Relaxed structures: CuGaSe2

One point defect at a time was put into CuGaSe2: Ga vacancy; H interstitial. The perfect cell has 32 atoms. Its lattice was held, and the atoms relaxed.

A neutral Ga vacancy in CuGaSe2 (I-42d), 32-atom cell, relaxed in PBEsol (GPAW):
{"group": "I-4", "cell": {"a": 7.905, "c": 22.234}, "sites": [["Cu", "4e", 0, 0, 0.2496], ["Cu", "4f", 0, 0.5, 0.507], ["Cu", "8g", 0.2421, 0.2515, 0.8771], ["Ga", "2b", 0, 0, 0.5], ["Ga", "2c", 0, 0.5, 0.25], ["Ga", "2d", 0, 0.5, 0.75], ["Ga", "8g", 0.2367, 0.7475, 0.8791], ["Se", "8g", 0.0031, 0.2569, 0.438], ["Se", "8g", 0.0031, 0.7547, 0.1863], ["Se", "8g", 0.0048, 0.7554, 0.6868], ["Se", "8g", 0.0078, 0.2376, 0.9423]]}

A neutral H interstitial in CuGaSe2 (I-42d), 32-atom cell, relaxed in PBEsol (GPAW):
33
Lattice="5.5898 5.5898 0 -5.5898 5.5898 0 0 5.5898 11.117" pbc="T T T"
Ga -2.707 2.863 0.077
Cu -0.251 5.226 0.318
Se 1.494 4.165 1.408
Se -1.307 7.005 1.408
Se 4.328 6.989 1.383
Se 1.368 9.833 1.385
Cu 0.022 2.861 2.745
Ga -2.797 5.636 2.805
Ga 2.869 5.639 2.801
Cu 0.045 8.426 2.759
Se -1.382 4.164 4.139
Se 1.423 7.072 4.131
Se -4.192 7.096 4.162
Se -1.359 9.733 4.157
Ga 0.017 5.627 5.507
Cu -2.772 8.408 5.536
Cu 2.812 8.409 5.516
Ga 0.025 11.203 5.526
Se -1.437 7.005 6.914
Se -4.107 9.83 6.889
Se 1.466 9.788 6.902
Se -1.464 12.578 6.892
Ga -0.058 14.071 8.19
Ga 0.034 8.384 8.292
Cu 2.852 11.125 8.27
Cu -2.794 11.214 8.305
Se 1.587 12.719 9.502
Se 1.412 6.94 9.694
Se -1.394 9.841 9.656
Se 4.231 9.857 9.717
H 0.546 12 10.468
Cu -5.549 11.193 11.09
Ga -2.74 13.939 11.055
